Relaxed structures: CuSnO2

A uniaxial stress strained CuSnO2 along [100]. Positive strain is tensile. Indices refer to the conventional cell of the ordered crystal (P4mm). The atoms and the rest of the lattice relaxed, so that the only stress is the imposed one.

CuSnO2 (P4mm), -1.5% uniaxial strain along [100], relaxed in PBE+D3(BJ) (VASP):
{"group": "Pmm2", "cell": {"a": 3.8, "b": 3.883, "c": 4.074}, "sites": [["Cu", "1d", 0.5, 0.5, 0.8618], ["O", "1b", 0, 0.5, 0.9537], ["O", "1c", 0.5, 0, 0.9446], ["Sn", "1a", 0, 0, 0.24]]}

CuSnO2 (P4mm), +1.5% uniaxial strain along [100], relaxed in PBE+D3(BJ) (VASP):
{"group": "Pmm2", "cell": {"a": 3.838, "b": 3.916, "c": 4.004}, "sites": [["Cu", "1d", 0.5, 0.5, 0.1353], ["O", "1b", 0, 0.5, 0.048], ["O", "1c", 0.5, 0, 0.0566], ["Sn", "1a", 0, 0, 0.7602]]}

CuSnO2 (P4mm), +3% uniaxial strain along [100], relaxed in PBE+D3(BJ) (VASP):
{"group": "Pmm2", "cell": {"a": 3.821, "b": 3.974, "c": 3.95}, "sites": [["Cu", "1d", 0.5, 0.5, 0.1338], ["O", "1b", 0, 0.5, 0.0445], ["O", "1c", 0.5, 0, 0.0617], ["Sn", "1a", 0, 0, 0.76]]}

CuSnO2 (P4mm), +3% uniaxial strain along [100], other dimensions held, relaxed in PBE+D3(BJ) (VASP):
{"group": "Pmm2", "cell": {"a": 3.858, "b": 3.974, "c": 4.044}, "sites": [["Cu", "1d", 0.5, 0.5, 0.1288], ["O", "1b", 0, 0.5, 0.0455], ["O", "1c", 0.5, 0, 0.0582], ["Sn", "1a", 0, 0, 0.7676]]}
